Relaxed structures: Ca3Cu8

The amount of Cd in Ca3Cu8 was varied, by putting it in place of one Cu atom (6-fold site) in cells of 44 and 22 atoms. In each cell the atoms and the lattice relaxed.

Ca3Cu8 (Im-3m), relaxed in PBEsol+D3(BJ) (Quantum ESPRESSO):
{"group": "Im-3m", "cell": {"a": 8.769}, "sites": [["Ca", "12e", 0, 0, 0.2793], ["Cu", "8c", 0.25, 0.25, 0.25], ["Cu", "24h", 0, 0.3352, 0.3352]]}

Ca3Cu8 (Im-3m), relaxed in LDA (CP2K):
{"group": "Im-3m", "cell": {"a": 8.871}, "sites": [["Ca", "12e", 0, 0, 0.2837], ["Cu", "8c", 0.25, 0.25, 0.25], ["Cu", "24h", 0, 0.3326, 0.3326]]}

Cd substituting for Cu (6-fold site) in Ca3Cu8 (Im-3m), 3.12% Cd, relaxed in r2SCAN (VASP):
{"group": "R-3m", "cell": {"a": 12.895, "c": 15.687}, "sites": [["Ca", "18h", 0.0946, 0.1892, 0.1539], ["Ca", "18h", 0.0977, 0.1954, 0.6559], ["Cd", "3b", 0, 0, 0.5], ["Cu", "3a", 0, 0, 0], ["Cu", "9d", 0, 0.5, 0.5], ["Cu", "9e", 0, 0.5, 0], ["Cu", "18h", 0.1042, 0.5521, 0.1359], ["Cu", "18h", 0.1093, 0.2186, 0.9695], ["Cu", "36i", 0.0008, 0.3305, 0.7503]]}

Cd substituting for Cu (6-fold site) in Ca3Cu8 (Im-3m), 3.12% Cd, relaxed in PBEsol (VASP):
{"group": "R-3m", "cell": {"a": 12.784, "c": 15.558}, "sites": [["Ca", "18h", 0.0941, 0.1881, 0.1543], ["Ca", "18h", 0.0971, 0.1942, 0.6566], ["Cd", "3b", 0, 0, 0.5], ["Cu", "3a", 0, 0, 0], ["Cu", "9d", 0, 0.5, 0.5], ["Cu", "9e", 0, 0.5, 0], ["Cu", "18h", 0.1034, 0.5517, 0.1375], ["Cu", "18h", 0.1098, 0.2196, 0.9704], ["Cu", "36i", 0.0007, 0.3316, 0.7502]]}

Cd substituting for Cu (6-fold site) in Ca3Cu8 (Im-3m), 3.12% Cd, relaxed in LDA (CP2K):
{"group": "R-3m", "cell": {"a": 12.656, "c": 15.394}, "sites": [["Ca", "18h", 0.0942, 0.1884, 0.1543], ["Ca", "18h", 0.0972, 0.1943, 0.6563], ["Cd", "3b", 0, 0, 0.5], ["Cu", "3a", 0, 0, 0], ["Cu", "9d", 0, 0.5, 0.5], ["Cu", "9e", 0, 0.5, 0], ["Cu", "18h", 0.1036, 0.5518, 0.1375], ["Cu", "18h", 0.1098, 0.2196, 0.9704], ["Cu", "36i", 0.0008, 0.3316, 0.7502]]}

Cd substituting for Cu (6-fold site) in Ca3Cu8 (Im-3m), 6.25% Cd, relaxed in r2SCAN (VASP):
{"group": "R-3m", "cell": {"a": 12.994, "c": 7.848}, "sites": [["Ca", "18h", 0.0966, 0.1932, 0.1892], ["Cd", "3b", 0, 0, 0.5], ["Cu", "9d", 0, 0.5, 0.5], ["Cu", "18f", 0, 0.3302, 0], ["Cu", "18h", 0.1052, 0.5526, 0.228]]}

Cd substituting for Cu (6-fold site) in Ca3Cu8 (Im-3m), 6.25% Cd, relaxed in PBEsol (VASP):
{"group": "R-3m", "cell": {"a": 12.872, "c": 7.79}, "sites": [["Ca", "18h", 0.096, 0.192, 0.188], ["Cd", "3b", 0, 0, 0.5], ["Cu", "9d", 0, 0.5, 0.5], ["Cu", "18f", 0, 0.3317, 0], ["Cu", "18h", 0.1045, 0.5523, 0.2255]]}

Cd substituting for Cu (6-fold site) in Ca3Cu8 (Im-3m), 6.25% Cd, relaxed in PBEsol+D3(BJ) (Quantum ESPRESSO):
{"group": "R-3m", "cell": {"a": 12.575, "c": 7.611}, "sites": [["Ca", "18h", 0.0944, 0.1888, 0.1845], ["Cd", "3b", 0, 0, 0.5], ["Cu", "9d", 0, 0.5, 0.5], ["Cu", "18f", 0, 0.3346, 0], ["Cu", "18h", 0.1029, 0.5514, 0.2205]]}

Cd substituting for Cu (6-fold site) in Ca3Cu8 (Im-3m), 6.25% Cd, relaxed in LDA (CP2K):
{"group": "R-3m", "cell": {"a": 12.732, "c": 7.708}, "sites": [["Ca", "18h", 0.096, 0.192, 0.1885], ["Cd", "3b", 0, 0, 0.5], ["Cu", "9d", 0, 0.5, 0.5], ["Cu", "18f", 0, 0.3315, 0], ["Cu", "18h", 0.1046, 0.5523, 0.2253]]}
